Relaxed structures: Ge3Si2

In Ge3Si2, every Ge atom was replaced by C or Sn. Each began in the structure of Ge3Si2, and the atoms and the lattice relaxed within its symmetry.

Ge3Si2 (Imm2), relaxed in LDA (VASP):
{"group": "Imm2", "cell": {"a": 3.93, "b": 3.933, "c": 27.67}, "sites": [["Ge", "2a", 0, 0, 0.4007], ["Ge", "2a", 0, 0, 0.5992], ["Ge", "2a", 0, 0, 0.8018], ["Ge", "2b", 0, 0.5, 0.0475], ["Ge", "2b", 0, 0.5, 0.2498], ["Ge", "2b", 0, 0.5, 0.651], ["Si", "2a", 0, 0, 0.2004], ["Si", "2a", 0, 0, 0.9979], ["Si", "2b", 0, 0.5, 0.4506], ["Si", "2b", 0, 0.5, 0.8511]]}

Ge3Si2 (Imm2), relaxed in SCAN (VASP):
{"group": "Imm2", "cell": {"a": 3.943, "b": 3.947, "c": 27.8}, "sites": [["Ge", "2a", 0, 0, 0.0475], ["Ge", "2a", 0, 0, 0.2497], ["Ge", "2a", 0, 0, 0.6511], ["Ge", "2b", 0, 0.5, 0.4007], ["Ge", "2b", 0, 0.5, 0.5993], ["Ge", "2b", 0, 0.5, 0.8018], ["Si", "2a", 0, 0, 0.4506], ["Si", "2a", 0, 0, 0.851], ["Si", "2b", 0, 0.5, 0.2004], ["Si", "2b", 0, 0.5, 0.9979]]}

Ge3Si2 (Imm2), relaxed in HISS (our DFT code):
{"group": "Imm2", "cell": {"a": 3.924, "b": 3.925, "c": 27.677}, "sites": [["Ge", "2a", 0, 0, 0.4006], ["Ge", "2a", 0, 0, 0.5993], ["Ge", "2a", 0, 0, 0.8016], ["Ge", "2b", 0, 0.5, 0.0478], ["Ge", "2b", 0, 0.5, 0.2498], ["Ge", "2b", 0, 0.5, 0.6509], ["Si", "2a", 0, 0, 0.2004], ["Si", "2a", 0, 0, 0.9982], ["Si", "2b", 0, 0.5, 0.4504], ["Si", "2b", 0, 0.5, 0.851]]}

C3Si2 (Imm2), relaxed in r2SCAN (our DFT code):
{"group": "Imm2", "cell": {"a": 2.861, "b": 2.962, "c": 22.493}, "sites": [["C", "2a", 0, 0, 0.0704], ["C", "2a", 0, 0, 0.2491], ["C", "2a", 0, 0, 0.6484], ["C", "2b", 0, 0.5, 0.3891], ["C", "2b", 0, 0.5, 0.6095], ["C", "2b", 0, 0.5, 0.7883], ["Si", "2a", 0, 0, 0.4383], ["Si", "2a", 0, 0, 0.8385], ["Si", "2b", 0, 0.5, 0.0192], ["Si", "2b", 0, 0.5, 0.1993]]}

C3Si2 (Imm2), relaxed in PBEsol (our DFT code):
{"group": "Imm2", "cell": {"a": 2.83, "b": 2.952, "c": 22.618}, "sites": [["C", "2a", 0, 0, 0.3891], ["C", "2a", 0, 0, 0.6098], ["C", "2a", 0, 0, 0.7876], ["C", "2b", 0, 0.5, 0.0714], ["C", "2b", 0, 0.5, 0.2494], ["C", "2b", 0, 0.5, 0.6477], ["Si", "2a", 0, 0, 0.0198], ["Si", "2a", 0, 0, 0.1993], ["Si", "2b", 0, 0.5, 0.4377], ["Si", "2b", 0, 0.5, 0.8382]]}

C3Si2 (Imm2), relaxed in HISS (our DFT code):
{"group": "Imm2", "cell": {"a": 2.836, "b": 2.932, "c": 22.332}, "sites": [["C", "2a", 0, 0, 0.3891], ["C", "2a", 0, 0, 0.6095], ["C", "2a", 0, 0, 0.7879], ["C", "2b", 0, 0.5, 0.0708], ["C", "2b", 0, 0.5, 0.2493], ["C", "2b", 0, 0.5, 0.6479], ["Si", "2a", 0, 0, 0.0195], ["Si", "2a", 0, 0, 0.1992], ["Si", "2b", 0, 0.5, 0.4384], ["Si", "2b", 0, 0.5, 0.8384]]}

C3Si2 (Imm2), relaxed in HSE06 (our DFT code):
{"group": "Imm2", "cell": {"a": 2.844, "b": 2.947, "c": 22.481}, "sites": [["C", "2a", 0, 0, 0.071], ["C", "2a", 0, 0, 0.2493], ["C", "2a", 0, 0, 0.6479], ["C", "2b", 0, 0.5, 0.3891], ["C", "2b", 0, 0.5, 0.6096], ["C", "2b", 0, 0.5, 0.7878], ["Si", "2a", 0, 0, 0.4382], ["Si", "2a", 0, 0, 0.8383], ["Si", "2b", 0, 0.5, 0.0195], ["Si", "2b", 0, 0.5, 0.1992]]}

Sn3Si2 (Imm2), relaxed in PBEsol (our DFT code):
{"group": "Imm2", "cell": {"a": 4.287, "b": 4.314, "c": 30.617}, "sites": [["Si", "2a", 0, 0, 0.2018], ["Si", "2a", 0, 0, 0.9913], ["Si", "2b", 0, 0.5, 0.452], ["Si", "2b", 0, 0.5, 0.8551], ["Sn", "2a", 0, 0, 0.4037], ["Sn", "2a", 0, 0, 0.5965], ["Sn", "2a", 0, 0, 0.8074], ["Sn", "2b", 0, 0.5, 0.0393], ["Sn", "2b", 0, 0.5, 0.2496], ["Sn", "2b", 0, 0.5, 0.6533]]}

Sn3Si2 (Imm2), relaxed in LDA (VASP):
{"group": "Imm2", "cell": {"a": 4.271, "b": 4.299, "c": 30.482}, "sites": [["Si", "2a", 0, 0, 0.4522], ["Si", "2a", 0, 0, 0.855], ["Si", "2b", 0, 0.5, 0.2017], ["Si", "2b", 0, 0.5, 0.9914], ["Sn", "2a", 0, 0, 0.0396], ["Sn", "2a", 0, 0, 0.2496], ["Sn", "2a", 0, 0, 0.653], ["Sn", "2b", 0, 0.5, 0.4038], ["Sn", "2b", 0, 0.5, 0.5965], ["Sn", "2b", 0, 0.5, 0.8072]]}

Sn3Si2 (Imm2), relaxed in SCAN (VASP):
{"group": "Imm2", "cell": {"a": 4.29, "b": 4.326, "c": 30.752}, "sites": [["Si", "2a", 0, 0, 0.452], ["Si", "2a", 0, 0, 0.8548], ["Si", "2b", 0, 0.5, 0.2017], ["Si", "2b", 0, 0.5, 0.9918], ["Sn", "2a", 0, 0, 0.0399], ["Sn", "2a", 0, 0, 0.2495], ["Sn", "2a", 0, 0, 0.6531], ["Sn", "2b", 0, 0.5, 0.4035], ["Sn", "2b", 0, 0.5, 0.5968], ["Sn", "2b", 0, 0.5, 0.8069]]}

Sn3Si2 (Imm2), relaxed in HISS (our DFT code):
{"group": "Imm2", "cell": {"a": 4.27, "b": 4.296, "c": 30.558}, "sites": [["Si", "2a", 0, 0, 0.2017], ["Si", "2a", 0, 0, 0.9921], ["Si", "2b", 0, 0.5, 0.4516], ["Si", "2b", 0, 0.5, 0.8546], ["Sn", "2a", 0, 0, 0.4031], ["Sn", "2a", 0, 0, 0.597], ["Sn", "2a", 0, 0, 0.8068], ["Sn", "2b", 0, 0.5, 0.0402], ["Sn", "2b", 0, 0.5, 0.2496], ["Sn", "2b", 0, 0.5, 0.6534]]}

Sn3Si2 (Imm2), relaxed in HSE06 (our DFT code):
{"group": "Imm2", "cell": {"a": 4.295, "b": 4.32, "c": 30.718}, "sites": [["Si", "2a", 0, 0, 0.4517], ["Si", "2a", 0, 0, 0.8547], ["Si", "2b", 0, 0.5, 0.2017], ["Si", "2b", 0, 0.5, 0.9919], ["Sn", "2a", 0, 0, 0.04], ["Sn", "2a", 0, 0, 0.2496], ["Sn", "2a", 0, 0, 0.6534], ["Sn", "2b", 0, 0.5, 0.4032], ["Sn", "2b", 0, 0.5, 0.5969], ["Sn", "2b", 0, 0.5, 0.8069]]}
